Crystal record: YScAg3 (Cmcm)

YScAg3 was modelled from Sc2Ag3 (I4/mmm) by replacing 50% of the Sc by Y in an ordered pattern.

How was it computed?
Our DFT code relaxed the cell in r2SCAN, with our DFT code's soft PAW datasets, plane waves to 500 eV, Gaussian smearing of 0.1 eV. A copy was also relaxed with the hybrid HSE06 (our DFT code) and PBEsol (our DFT code).

Computing times, on virtual CPUs of a shared Intel Xeon server
Method | k-points | One run
r2SCAN (our DFT code) | 7×7×7 | 2.9 min on 1 CPU
PBEsol (our DFT code) | 7×7×7 | 2 min on 1 CPU
r2SCAN+D3(BJ)-ATM+SOC (our DFT code) | 7×7×7 | 1.8 min on 4 CPUs
r2SCAN-L (VASP) | 7×7×7 | not given
HSE06 (our DFT code) | 7×7×7 | 79 s on 16 CPUs
One run is the wall time to compute the 10-atom cell from scratch, at fixed geometry with those k-points, plus any analysis of its bands, orbitals and charges, which differs between methods.

HSE06 tends to make a metal's bands too wide and its moments too large, so a GGA is often nearer to measurement. The density of states is a broadened average over interpolated bands, and can be 20% or more from the value at the Fermi level itself.

What does the calculation predict?
Property | Method and value
Formation energy (eV/atom) | r2SCAN gives −0.281, HSE06 gives −0.288, PBEsol gives −0.301
Volume per atom (Å³) | r2SCAN gives 20.79, HSE06 gives 21.12, PBEsol gives 20.12
Bulk modulus (GPa) | HSE06 gives 78
Density of states within 0.4 eV of E_F (states/eV per atom) | r2SCAN gives 0.62, HSE06 gives 0.51, PBEsol gives 0.68

It has no band gap in r2SCAN. It has none in HSE06 either.

What is known of its stability?
At 0 K, r2SCAN finds no imaginary vibration at the zone centre, though PBEsol finds a vibration that is very soft or unstable. Its r2SCAN energy of mixing from Sc2Ag3 and Y2Ag3 in the I4/mmm structure is +14 meV/atom.

Where are the atoms?
The crystal is orthorhombic (Cmcm). Its primitive cell in fractional coordinates:
a, b, c = 5.079, 5.076, 8.453 Å; α, β, γ = 72.53°, 90°, 90°
Y 0 0.6045 0.7909
Y 0.5 0.8955 0.2091
Sc 0.5 0.1101 0.7798
Sc 0 0.3899 0.2202
Ag 0 0.0006 0.9988
Ag 0.5 0.4994 0.0012
Ag 0 0.796 0.4079
Ag 0.5 0.2932 0.4135
Ag 0.5 0.704 0.5921
Ag 0 0.2068 0.5865